Relaxed structures: ScO2

In ScO2, one O atom in 16 (next to 4 Sc) was replaced by P, As or Se. All runs used one cell of 24 atoms, in which the atoms and the lattice relaxed.

ScO2 (C2/m), relaxed in r2SCAN+D3(BJ)-ATM:
{"group": "C2/m", "cell": {"a": 6.558, "b": 3.36, "c": 5.731, "beta": 95.81}, "sites": [["O", "4i", 0.099, 0.5, 0.4546], ["O", "4i", 0.1425, 0, 0.8534], ["Sc", "4i", 0.1783, 0, 0.2254]]}

P substituting for O (next to 4 Sc) in ScO2 (C2/m), 1 in 16, spin-polarized, relaxed in HSE06:
24
Lattice="0.627 3.3179 -6.0697 0.627 -3.3179 -6.0697 -6.699 -3.3179 0.0331" pbc="T T T"
O 0.343 0 -11.368
O -3.128 -1.729 -11.247
Sc -0.913 -1.616 -10.901
Sc -4.375 -3.318 -10.707
O -5.061 -1.808 -9.149
O 0.224 -1.739 -9.015
O -3.071 -3.318 -8.839
O -3.171 0 -8.301
Sc -1.14 0 -8.141
Sc -3.81 -1.587 -7.28
O -1.674 -1.655 -6.911
O -1.674 1.655 -6.911
P -5.834 -3.318 -6.603
O -3.755 -1.589 -5.178
O 0.218 0 -5.142
Sc -1.54 -1.702 -4.831
Sc -4.419 -3.318 -4.163
O -2.324 -3.318 -4.013
O -2.322 0 -3.239
O -5.688 -1.509 -3.079
O -0.403 -1.579 -2.945
Sc -1.02 0 -1.398
Sc -4.437 -1.731 -1.211
O -5.74 -3.318 -0.772

P substituting for O (next to 4 Sc) in ScO2 (C2/m), 1 in 16, spin-polarized, relaxed in PBEsol:
24
Lattice="0.6232 3.2906 -6.0457 0.6232 -3.2906 -6.0457 -6.6849 -3.2906 0.0302" pbc="T T T"
O 0.337 0 -11.317
O -3.119 -1.72 -11.203
Sc -0.921 -1.617 -10.861
Sc -4.377 -3.291 -10.677
O -5.041 -1.803 -9.11
O 0.209 -1.731 -8.977
O -3.082 -3.291 -8.808
O -3.162 0 -8.273
Sc -1.135 0 -8.12
Sc -3.797 -1.585 -7.253
O -1.672 -1.645 -6.891
O -1.672 1.645 -6.891
P -5.821 -3.291 -6.583
O -3.742 -1.571 -5.158
O 0.197 0 -5.108
Sc -1.544 -1.674 -4.815
Sc -4.421 -3.291 -4.149
O -2.33 -3.291 -4.006
O -2.308 0 -3.226
O -5.665 -1.487 -3.064
O -0.414 -1.559 -2.932
Sc -1.012 0 -1.381
Sc -4.42 -1.706 -1.207
O -5.727 -3.291 -0.773

P substituting for O (next to 4 Sc) in ScO2 (C2/m), 1 in 16, spin-polarized, relaxed in r2SCAN:
24
Lattice="0.6239 3.3107 -6.0815 0.6239 -3.3107 -6.0815 -6.715 -3.3107 0.028" pbc="T T T"
O 0.338 0 -11.386
O -3.139 -1.73 -11.271
Sc -0.926 -1.621 -10.925
Sc -4.397 -3.311 -10.736
O -5.067 -1.803 -9.175
O 0.207 -1.744 -9.033
O -3.099 -3.311 -8.854
O -3.179 0 -8.32
Sc -1.142 0 -8.163
Sc -3.82 -1.59 -7.298
O -1.683 -1.656 -6.929
O -1.683 1.656 -6.929
P -5.854 -3.311 -6.617
O -3.763 -1.581 -5.189
O 0.201 0 -5.147
Sc -1.55 -1.689 -4.843
Sc -4.44 -3.311 -4.17
O -2.336 -3.311 -4.026
O -2.322 0 -3.249
O -5.691 -1.508 -3.093
O -0.417 -1.567 -2.952
Sc -1.02 0 -1.396
Sc -4.444 -1.721 -1.216
O -5.755 -3.311 -0.782

P substituting for O (next to 4 Sc) in ScO2 (C2/m), 1 in 16, spin-polarized, relaxed in r2SCAN+D3(BJ)-ATM:
24
Lattice="0.6195 3.2974 -6.0679 0.6195 -3.2974 -6.0679 -6.7025 -3.2974 0.0244" pbc="T T T"
O 0.331 0 -11.36
O -3.138 -1.723 -11.248
Sc -0.931 -1.619 -10.902
Sc -4.397 -3.297 -10.717
O -5.06 -1.795 -9.159
O 0.201 -1.737 -9.013
O -3.1 -3.297 -8.835
O -3.176 0 -8.303
Sc -1.142 0 -8.149
Sc -3.815 -1.587 -7.284
O -1.684 -1.65 -6.916
O -1.684 1.65 -6.916
P -5.847 -3.297 -6.604
O -3.758 -1.574 -5.18
O 0.19 0 -5.133
Sc -1.551 -1.678 -4.834
Sc -4.437 -3.297 -4.161
O -2.336 -3.297 -4.019
O -2.317 0 -3.245
O -5.679 -1.503 -3.091
O -0.418 -1.561 -2.945
Sc -1.017 0 -1.393
Sc -4.435 -1.71 -1.216
O -5.745 -3.297 -0.784

As substituting for O (next to 4 Sc) in ScO2 (C2/m), 1 in 16, spin-polarized, relaxed in HSE06:
24
Lattice="0.6268 3.3215 -6.0901 0.6268 -3.3215 -6.0901 -6.7178 -3.3215 0.0308" pbc="T T T"
O 0.348 0 -11.417
O -3.141 -1.735 -11.287
Sc -0.897 -1.626 -10.943
Sc -4.385 -3.321 -10.743
O -5.081 -1.83 -9.163
O 0.219 -1.719 -9.03
O -3.078 -3.321 -8.864
O -3.189 0 -8.353
Sc -1.174 0 -8.203
Sc -3.798 -1.578 -7.305
O -1.683 -1.653 -6.942
O -1.683 1.653 -6.942
As -5.848 -3.321 -6.672
O -3.768 -1.587 -5.197
O 0.139 0 -5.068
Sc -1.524 -1.695 -4.853
Sc -4.44 -3.321 -4.194
O -2.332 -3.321 -4.05
O -2.327 0 -3.24
O -5.708 -1.492 -3.073
O -0.407 -1.603 -2.94
Sc -1.017 0 -1.409
Sc -4.425 -1.744 -1.215
O -5.746 -3.321 -0.781

As substituting for O (next to 4 Sc) in ScO2 (C2/m), 1 in 16, spin-polarized, relaxed in PBEsol:
24
Lattice="0.6228 3.2944 -6.0648 0.6228 -3.2944 -6.0648 -6.7045 -3.2944 0.0276" pbc="T T T"
O 0.341 0 -11.362
O -3.132 -1.726 -11.241
Sc -0.909 -1.626 -10.901
Sc -4.389 -3.294 -10.712
O -5.062 -1.824 -9.123
O 0.205 -1.712 -8.991
O -3.089 -3.294 -8.833
O -3.183 0 -8.322
Sc -1.171 0 -8.179
Sc -3.786 -1.576 -7.276
O -1.681 -1.644 -6.92
O -1.681 1.644 -6.92
As -5.835 -3.294 -6.654
O -3.755 -1.569 -5.176
O 0.124 0 -5.031
Sc -1.531 -1.668 -4.836
Sc -4.444 -3.294 -4.178
O -2.339 -3.294 -4.041
O -2.313 0 -3.229
O -5.684 -1.471 -3.058
O -0.418 -1.582 -2.926
Sc -1.009 0 -1.391
Sc -4.409 -1.718 -1.211
O -5.735 -3.294 -0.78

As substituting for O (next to 4 Sc) in ScO2 (C2/m), 1 in 16, spin-polarized, relaxed in r2SCAN:
24
Lattice="0.624 3.315 -6.1013 0.624 -3.315 -6.1013 -6.7329 -3.315 0.0262" pbc="T T T"
O 0.342 0 -11.432
O -3.15 -1.736 -11.309
Sc -0.913 -1.631 -10.965
Sc -4.407 -3.315 -10.772
O -5.085 -1.822 -9.19
O 0.204 -1.726 -9.048
O -3.104 -3.315 -8.879
O -3.196 0 -8.369
Sc -1.175 0 -8.222
Sc -3.808 -1.581 -7.321
O -1.692 -1.655 -6.959
O -1.692 1.655 -6.959
As -5.864 -3.315 -6.686
O -3.775 -1.579 -5.207
O 0.127 0 -5.072
Sc -1.537 -1.684 -4.863
Sc -4.463 -3.315 -4.198
O -2.344 -3.315 -4.06
O -2.326 0 -3.252
O -5.709 -1.493 -3.089
O -0.42 -1.589 -2.947
Sc -1.017 0 -1.407
Sc -4.432 -1.734 -1.22
O -5.761 -3.315 -0.789

As substituting for O (next to 4 Sc) in ScO2 (C2/m), 1 in 16, spin-polarized, relaxed in r2SCAN+D3(BJ)-ATM:
24
Lattice="0.6198 3.3017 -6.0874 0.6198 -3.3017 -6.0874 -6.7212 -3.3017 0.0227" pbc="T T T"
O 0.336 0 -11.405
O -3.149 -1.73 -11.286
Sc -0.919 -1.628 -10.941
Sc -4.408 -3.302 -10.752
O -5.078 -1.813 -9.174
O 0.198 -1.719 -9.027
O -3.105 -3.302 -8.859
O -3.194 0 -8.352
Sc -1.175 0 -8.206
Sc -3.803 -1.579 -7.307
O -1.692 -1.649 -6.945
O -1.692 1.649 -6.945
As -5.857 -3.302 -6.674
O -3.769 -1.572 -5.198
O 0.12 0 -5.059
Sc -1.539 -1.673 -4.853
Sc -4.46 -3.302 -4.188
O -2.344 -3.302 -4.052
O -2.322 0 -3.247
O -5.698 -1.488 -3.087
O -0.422 -1.582 -2.94
Sc -1.014 0 -1.403
Sc -4.423 -1.723 -1.22
O -5.751 -3.302 -0.791

Se substituting for O (next to 4 Sc) in ScO2 (C2/m), 1 in 16, relaxed in HSE06:
24
Lattice="0.445 3.3975 -5.8061 0.445 -3.3975 -5.8061 -6.9903 -3.3975 -0.209" pbc="T T T"
O -3.56 -1.704 -10.826
Sc -4.996 -3.397 -10.475
Sc -1.45 -1.724 -10.395
O -5.686 -1.637 -9.291
O -2.122 0 -9.116
O -0.053 -1.811 -8.621
O -3.526 -3.397 -8.487
Sc -1.113 0 -7.246
Sc -3.996 -1.649 -7.126
Se -5.752 -3.397 -6.778
O -1.984 -1.809 -6.771
O -5.264 0 -6.766
O -1.117 0 -5.19
O -0.584 -3.397 -5.067
O -4.005 -1.693 -5.02
Sc -1.895 -1.673 -4.589
Sc -5.079 -3.397 -4.349
O -6.131 -1.76 -3.485
O -2.609 0 -3.167
O -0.498 -1.586 -2.815
O -3.816 -3.397 -2.609
Sc -1.1 0 -1.382
Sc -4.441 -1.748 -1.32
O -2.429 -1.588 -0.965

Se substituting for O (next to 4 Sc) in ScO2 (C2/m), 1 in 16, relaxed in PBEsol:
24
Lattice="0.5498 3.4333 -5.74 0.5498 -3.4333 -5.74 -6.8028 -3.4333 -0.0662" pbc="T T T"
O 0.095 0 -10.677
O -3.292 -1.768 -10.639
Sc -4.587 -3.433 -10.232
Sc -1.196 -1.752 -10.214
O -5.313 -1.682 -8.966
O -1.875 0 -9.003
O 0.114 -1.812 -8.443
O -3.255 -3.433 -8.327
Sc -0.93 0 -7.116
Sc -3.786 -1.615 -7.022
Se -5.388 -3.433 -6.724
O -1.787 -1.773 -6.611
O -5.094 0 -6.643
O -3.842 -1.665 -4.899
O -0.698 0 -4.94
Sc -1.746 -1.681 -4.474
Sc -5.174 -3.433 -4.267
O -5.863 -1.751 -3.226
O -2.422 0 -3.099
O -0.435 -1.621 -2.703
O -3.729 -3.433 -2.617
Sc -4.335 -1.818 -1.282
Sc -1.013 0 -1.301
O -2.337 -1.66 -0.871

Se substituting for O (next to 4 Sc) in ScO2 (C2/m), 1 in 16, relaxed in r2SCAN:
24
Lattice="0.4827 3.4166 -5.8059 0.4827 -3.4166 -5.8059 -6.9475 -3.4166 -0.1603" pbc="T T T"
O -3.471 -1.728 -10.8
O -0.048 0 -10.837
Sc -4.877 -3.417 -10.424
Sc -1.363 -1.736 -10.378
O -5.559 -1.642 -9.219
O -2.041 0 -9.128
O 0.004 -1.831 -8.601
O -3.465 -3.417 -8.473
Sc -1.082 0 -7.232
Sc -3.946 -1.656 -7.119
Se -5.674 -3.417 -6.754
O -1.929 -1.823 -6.751
O -5.224 0 -6.748
O -1.044 0 -5.159
O -3.954 -1.689 -4.994
Sc -1.846 -1.681 -4.572
Sc -5.024 -3.417 -4.325
O -6.042 -1.775 -3.413
O -2.557 0 -3.157
O -0.479 -1.585 -2.795
O -3.78 -3.417 -2.572
Sc -1.061 0 -1.362
Sc -4.429 -1.761 -1.313
O -2.412 -1.594 -0.945

Se substituting for O (next to 4 Sc) in ScO2 (C2/m), 1 in 16, relaxed in r2SCAN+D3(BJ)-ATM:
24
Lattice="0.4941 3.4101 -5.7889 0.4941 -3.4101 -5.7889 -6.9178 -3.4101 -0.1438" pbc="T T T"
O -3.438 -1.726 -10.76
O -0.018 0 -10.796
Sc -4.823 -3.41 -10.378
Sc -1.333 -1.734 -10.341
O -5.507 -1.642 -9.162
O -2.007 0 -9.102
O 0.023 -1.826 -8.565
O -3.432 -3.41 -8.444
Sc -1.063 0 -7.206
Sc -3.92 -1.649 -7.098
Se -5.631 -3.41 -6.736
O -1.907 -1.816 -6.722
O -5.2 0 -6.724
O -0.997 0 -5.124
O -3.932 -1.684 -4.972
Sc -1.827 -1.676 -4.552
Sc -5.02 -3.41 -4.309
O -6.001 -1.768 -3.373
O -2.534 0 -3.145
O -0.471 -1.584 -2.776
O -3.762 -3.41 -2.568
Sc -4.414 -1.761 -1.31
Sc -1.047 0 -1.35
O -2.401 -1.595 -0.933
